Relaxed structures: Sr2HfTiO6

In Sr2HfTiO6, every Ti atom was replaced by Zr or Pb. Each began in the structure of Sr2HfTiO6, and the atoms and the lattice relaxed within its symmetry.

Sr2HfZrO6 (P4/m), held on the lattice of Sr2HfTiO6, relaxed in PBE (VASP):
{"group": "P4/m", "cell": {"a": 5.667, "c": 4.086}, "sites": [["Hf", "1b", 0, 0, 0.5], ["O", "1a", 0, 0, 0], ["O", "1c", 0.5, 0.5, 0], ["O", "4k", 0.1901, 0.3074, 0.5], ["Sr", "2e", 0, 0.5, 0], ["Zr", "1d", 0.5, 0.5, 0.5]]}
